RuPtIr2Co2 (Pm)

RuPtIr2Co2 was modelled from RuIrCo (P3m1; itself made from Ir by substitution) by making a 1 + 1 superlattice of Ru and Pt (10-10) planes.

How was it computed?
LDA: plane-wave DFT (VASP), gave the structure
SevenNet-l3i5: machine-learned potential, relaxed for itself
r2SCAN: meta-GGA DFT (VASP), at the LDA geometry

Computing times, on virtual CPUs of a shared server
Method | k-points | Work | Runs | Total CPU time
LDA (VASP) | 11×5×3 to 15×15×6 | 4 cells of 3 to 12 atoms, relaxed | 43 | 8.1 h
r2SCAN (VASP) | 13×8×6 or 15×15×6 | 3 cells of 3 to 6 atoms, fixed geometry | 3 | 92 min
SevenNet-l3i5 | n/a | 4 cells of 3 to 12 atoms, relaxed, some with elastic constants | 98 | 2.1 min
This crystal was computed as one of a series. A total includes any relaxation, mostly from another method's geometry, and further runs for band edges, spin states, other properties or references, whose cells and meshes can differ.

The density of states is a broadened average over interpolated bands, and can be 20% or more from the value at the Fermi level itself. Bulk RuPtIr2Co2 (1 + 1 superlattice) was computed with parallel spins. At its relaxed geometry under LDA, one antiparallel start ends about 55 meV per magnetic atom higher, and no other order was tried.

Where are the atoms?
{"space_group": "Pm (No. 6)", "abc_angstrom": [4.606, 2.645, 6.309], "angles": [90, 90.32, 90], "sites": [["Co", "1b", 0.8522, 0.5, 0.332], ["Co", "1a", 0.3165, 0, 0.3333], ["Pt", "1a", 0.6653, 0, 0.6503], ["Ru", "1b", 0.1671, 0.5, 0.6577], ["Ir", "1a", 0.0006, 0, 0.0095], ["Ir", "1b", 0.4983, 0.5, 0.0171]]}

What is known of its stability?
At 0 K, SevenNet-l3i5 finds no imaginary vibration in a supercell of 48 atoms. In LDA it is unstable against its elements.

What does the calculation predict?
Property | LDA | SevenNet-l3i5 | r2SCAN
Formation energy (eV/atom) | 0.064 | 0.026 | n/a
Spin moment per atom (μB) | 0.43 | n/a | 0.71
Volume per atom (Å³) | 12.81 | 13.68 | n/a
Bulk modulus (GPa) | n/a | 247 | n/a
Density of states within 0.4 eV of E_F (states/eV per atom) | 1.27 | n/a | 1.05

It has no band gap in LDA, and the states at the Fermi level are mainly Co d and Ir d.